Pd5Zn (Cmmm)

The starting structure is a calculated one from the Open Quantum Materials Database.

Method
r2SCAN: meta-GGA DFT (our DFT code), gave the structure
HSE06: hybrid DFT (our DFT code), relaxed for itself
PBEsol: plane-wave DFT (our DFT code), relaxed for itself
PET-OMat-S: machine-learned potential, relaxed for itself

Computing times, on virtual CPUs of a shared AMD EPYC server
Method | k-points | One run
r2SCAN (our DFT code) | 11×11×10 | 83 s on 1 CPU
PBEsol (our DFT code) | 11×11×10 | 79 s on 1 CPU
r2SCAN+SOC (our DFT code) | 11×11×10 | 62 s on 4 CPUs
MS-PBEl (VASP) | 11×11×10 | not given
HSE06 (our DFT code) | 9×9×8 | 39 s on 8 CPUs
PET-OMat-S | n/a | under 1 s on 1 CPU
One run is the wall time to compute the 6-atom cell from scratch, at fixed geometry with those k-points, plus any analysis of its bands, orbitals and charges, which differs between methods.

HSE06 tends to make a metal's bands too wide and its moments too large, so a GGA is often nearer to measurement. The density of states is a broadened average over interpolated bands, and can be 20% or more from the value at the Fermi level itself.

Structure
data_Pd5Zn
_symmetry_space_group_name_H-M 'Cmmm'
_symmetry_Int_Tables_number 65
_cell_length_a 3.826
_cell_length_b 11.655
_cell_length_c 3.936
_cell_angle_alpha 90
_cell_angle_beta 90
_cell_angle_gamma 90
loop_
_atom_site_label
_atom_site_fract_x
_atom_site_fract_y
_atom_site_fract_z
Zn1 0 0.5 0.5
Pd1 0 0 0
Pd2 0 0.3351 0
Pd3 0 0.1632 0.5

Properties
Property | r2SCAN | HSE06 | PBEsol | PET-OMat-S
Formation energy (eV/atom) | −0.249 | −0.330 | −0.232 | −0.239
Volume per atom (Å³) | 14.63 | 14.72 | 14.30 | 15.06
Bulk modulus (GPa) | n/a | n/a | 192 | 153
Density of states at E_F (states/eV per atom) | 0.99 | 0.63 | 1.06 | n/a
Shear modulus (GPa) | n/a | n/a | 58 | 39
Debye temperature from elasticity (K) | n/a | n/a | 310 | 257
Highest phonon at Γ (cm⁻¹) | 216 | n/a | 225 | 205

It has no band gap in r2SCAN, and the states at the Fermi level are mainly Pd d. It has none in HSE06 either.

Stability
At 0 K, r2SCAN finds no imaginary vibration at the zone centre.